Relaxed structures: LaMnAl3

In LaMnAl3, a fraction x of the La atoms was replaced by Y. Every composition used one cell of 10 atoms with 2 of these sites, and the atoms and the lattice relaxed.

LaMnAl3 (Pm-3m), relaxed in r2SCAN (VASP):
{"group": "Pm-3m", "cell": {"a": 4.605}, "sites": [["Al", "3c", 0, 0.5, 0.5], ["La", "1a", 0, 0, 0], ["Mn", "1b", 0.5, 0.5, 0.5]]}

LaMnAl3 (Pm-3m), relaxed in PBEsol (VASP):
{"group": "Pm-3m", "cell": {"a": 4.582}, "sites": [["Al", "3c", 0, 0.5, 0.5], ["La", "1a", 0, 0, 0], ["Mn", "1b", 0.5, 0.5, 0.5]]}

LaMnAl3 (Pm-3m), relaxed in WC (GPAW):
{"group": "Pm-3m", "cell": {"a": 4.594}, "sites": [["Al", "3c", 0, 0.5, 0.5], ["La", "1a", 0, 0, 0], ["Mn", "1b", 0.5, 0.5, 0.5]]}

LaYMn2Al6 (Fm-3m), relaxed in WC (GPAW):
{"group": "Fm-3m", "cell": {"a": 9.109}, "sites": [["Al", "24d", 0, 0.25, 0.25], ["La", "4b", 0, 0, 0.5], ["Mn", "8c", 0.25, 0.25, 0.25], ["Y", "4a", 0, 0, 0]]}

YMnAl3 (Pm-3m), relaxed in r2SCAN (VASP):
{"group": "Pm-3m", "cell": {"a": 4.516}, "sites": [["Al", "3c", 0, 0.5, 0.5], ["Mn", "1b", 0.5, 0.5, 0.5], ["Y", "1a", 0, 0, 0]]}

YMnAl3 (Pm-3m), relaxed in PBEsol (VASP):
{"group": "Pm-3m", "cell": {"a": 4.504}, "sites": [["Al", "3c", 0, 0.5, 0.5], ["Mn", "1b", 0.5, 0.5, 0.5], ["Y", "1a", 0, 0, 0]]}

YMnAl3 (Pm-3m), relaxed in WC (GPAW):
{"group": "Pm-3m", "cell": {"a": 4.514}, "sites": [["Al", "3c", 0, 0.5, 0.5], ["Mn", "1b", 0.5, 0.5, 0.5], ["Y", "1a", 0, 0, 0]]}
